Relaxed structures: AgCu3Al3

In AgCu3Al3, every Al atom was replaced by Ga, Au or Bi. Each began in the structure of AgCu3Al3, and the atoms and the lattice relaxed within its symmetry.

AgCu3Al3 (I4mm), unstable to distortion according to a learned potential, relaxed in r2SCAN:
{"group": "I4mm", "cell": {"a": 3.162, "c": 19.198}, "sites": [["Ag", "2a", 0, 0, 0.5701], ["Al", "2a", 0, 0, 0.1444], ["Al", "2a", 0, 0, 0.4242], ["Al", "2a", 0, 0, 0.727], ["Cu", "2a", 0, 0, 0.2874], ["Cu", "2a", 0, 0, 0.8566], ["Cu", "2a", 0, 0, 0.9903]]}

AgCu3Al3 (I4mm), unstable to distortion according to a learned potential, relaxed in r2SCAN+SOC:
{"group": "I4mm", "cell": {"a": 3.161, "c": 19.199}, "sites": [["Ag", "2a", 0, 0, 0.5701], ["Al", "2a", 0, 0, 0.1444], ["Al", "2a", 0, 0, 0.4242], ["Al", "2a", 0, 0, 0.727], ["Cu", "2a", 0, 0, 0.2874], ["Cu", "2a", 0, 0, 0.8566], ["Cu", "2a", 0, 0, 0.9903]]}

AgCu3Ga3 (I4mm), unstable to distortion according to a learned potential, relaxed in PBEsol:
{"group": "I4mm", "cell": {"a": 3.259, "c": 18.464}, "sites": [["Ag", "2a", 0, 0, 0.5695], ["Cu", "2a", 0, 0, 0.2876], ["Cu", "2a", 0, 0, 0.8565], ["Cu", "2a", 0, 0, 0.9933], ["Ga", "2a", 0, 0, 0.1438], ["Ga", "2a", 0, 0, 0.424], ["Ga", "2a", 0, 0, 0.7252]]}

AgCu3Ga3 (I4mm), unstable to distortion according to a learned potential, relaxed in r2SCAN+SOC:
{"group": "I4mm", "cell": {"a": 3.273, "c": 18.577}, "sites": [["Ag", "2a", 0, 0, 0.5695], ["Cu", "2a", 0, 0, 0.2877], ["Cu", "2a", 0, 0, 0.8563], ["Cu", "2a", 0, 0, 0.9928], ["Ga", "2a", 0, 0, 0.1447], ["Ga", "2a", 0, 0, 0.4238], ["Ga", "2a", 0, 0, 0.7253]]}

AgCu3Ga3 (I4mm), unstable to distortion according to a learned potential, relaxed in HSE06:
{"group": "I4mm", "cell": {"a": 3.263, "c": 19.242}, "sites": [["Ag", "2a", 0, 0, 0.5688], ["Cu", "2a", 0, 0, 0.2886], ["Cu", "2a", 0, 0, 0.8557], ["Cu", "2a", 0, 0, 0.9923], ["Ga", "2a", 0, 0, 0.1448], ["Ga", "2a", 0, 0, 0.424], ["Ga", "2a", 0, 0, 0.7258]]}

AgCu3Au3 (I4mm), relaxed in PBEsol:
{"group": "I4mm", "cell": {"a": 2.846, "c": 25.151}, "sites": [["Ag", "2a", 0, 0, 0.5621], ["Au", "2a", 0, 0, 0.1443], ["Au", "2a", 0, 0, 0.4227], ["Au", "2a", 0, 0, 0.7284], ["Cu", "2a", 0, 0, 0.297], ["Cu", "2a", 0, 0, 0.8534], ["Cu", "2a", 0, 0, 0.9921]]}

AgCu3Au3 (I4mm), relaxed in r2SCAN+SOC:
{"group": "I4mm", "cell": {"a": 2.861, "c": 25.376}, "sites": [["Ag", "2a", 0, 0, 0.5618], ["Au", "2a", 0, 0, 0.1446], ["Au", "2a", 0, 0, 0.4223], ["Au", "2a", 0, 0, 0.7291], ["Cu", "2a", 0, 0, 0.2973], ["Cu", "2a", 0, 0, 0.8534], ["Cu", "2a", 0, 0, 0.9914]]}

AgCu3Au3 (I4mm), relaxed in HSE06:
{"group": "I4mm", "cell": {"a": 2.83, "c": 26.638}, "sites": [["Ag", "2a", 0, 0, 0.5635], ["Au", "2a", 0, 0, 0.1444], ["Au", "2a", 0, 0, 0.4233], ["Au", "2a", 0, 0, 0.7269], ["Cu", "2a", 0, 0, 0.2952], ["Cu", "2a", 0, 0, 0.854], ["Cu", "2a", 0, 0, 0.9928]]}

AgCu3Bi3 (I4mm), unstable to distortion according to a learned potential, relaxed in PBEsol:
{"group": "I4mm", "cell": {"a": 3.361, "c": 24.952}, "sites": [["Ag", "2a", 0, 0, 0.5468], ["Bi", "2a", 0, 0, 0.1225], ["Bi", "2a", 0, 0, 0.4253], ["Bi", "2a", 0, 0, 0.7432], ["Cu", "2a", 0, 0, 0.3123], ["Cu", "2a", 0, 0, 0.8526], ["Cu", "2a", 0, 0, 0.9973]]}

AgCu3Bi3 (I4mm), unstable to distortion according to a learned potential, relaxed in r2SCAN+SOC:
{"group": "I4mm", "cell": {"a": 3.451, "c": 25.127}, "sites": [["Ag", "2a", 0, 0, 0.5424], ["Bi", "2a", 0, 0, 0.1153], ["Bi", "2a", 0, 0, 0.4247], ["Bi", "2a", 0, 0, 0.7504], ["Cu", "2a", 0, 0, 0.3152], ["Cu", "2a", 0, 0, 0.8575], ["Cu", "2a", 0, 0, 0.9945]]}

AgCu3Bi3 (I4mm), unstable to distortion according to a learned potential, relaxed in HSE06:
{"group": "I4mm", "cell": {"a": 3.437, "c": 25.244}, "sites": [["Ag", "2a", 0, 0, 0.5447], ["Bi", "2a", 0, 0, 0.1173], ["Bi", "2a", 0, 0, 0.4254], ["Bi", "2a", 0, 0, 0.7485], ["Cu", "2a", 0, 0, 0.3134], ["Cu", "2a", 0, 0, 0.8579], ["Cu", "2a", 0, 0, 0.9928]]}

AgCu3Ga3 (I4mm), held on the lattice of AgCu3Al3, relaxed in r2SCAN:
{"group": "I4mm", "cell": {"a": 3.162, "c": 19.199}, "sites": [["Ag", "2a", 0, 0, 0.5683], ["Cu", "2a", 0, 0, 0.2894], ["Cu", "2a", 0, 0, 0.8559], ["Cu", "2a", 0, 0, 0.9896], ["Ga", "2a", 0, 0, 0.1466], ["Ga", "2a", 0, 0, 0.4235], ["Ga", "2a", 0, 0, 0.7268]]}

AgCu3Ga3 (I4mm), held on the lattice of AgCu3Al3, relaxed in PBEsol:
{"group": "I4mm", "cell": {"a": 3.181, "c": 18.879}, "sites": [["Ag", "2a", 0, 0, 0.5688], ["Cu", "2a", 0, 0, 0.2887], ["Cu", "2a", 0, 0, 0.8561], ["Cu", "2a", 0, 0, 0.9911], ["Ga", "2a", 0, 0, 0.1452], ["Ga", "2a", 0, 0, 0.4239], ["Ga", "2a", 0, 0, 0.7261]]}

AgCu3Ga3 (I4mm), held on the lattice of AgCu3Al3, relaxed in r2SCAN+SOC:
{"group": "I4mm", "cell": {"a": 3.161, "c": 19.199}, "sites": [["Ag", "2a", 0, 0, 0.5683], ["Cu", "2a", 0, 0, 0.2893], ["Cu", "2a", 0, 0, 0.8559], ["Cu", "2a", 0, 0, 0.9896], ["Ga", "2a", 0, 0, 0.1466], ["Ga", "2a", 0, 0, 0.4235], ["Ga", "2a", 0, 0, 0.7268]]}

AgCu3Ga3 (I4mm), held on the lattice of AgCu3Al3, relaxed in HSE06:
{"group": "I4mm", "cell": {"a": 3.159, "c": 19.655}, "sites": [["Ag", "2a", 0, 0, 0.5684], ["Cu", "2a", 0, 0, 0.2893], ["Cu", "2a", 0, 0, 0.8552], ["Cu", "2a", 0, 0, 0.9903], ["Ga", "2a", 0, 0, 0.1472], ["Ga", "2a", 0, 0, 0.4236], ["Ga", "2a", 0, 0, 0.7261]]}
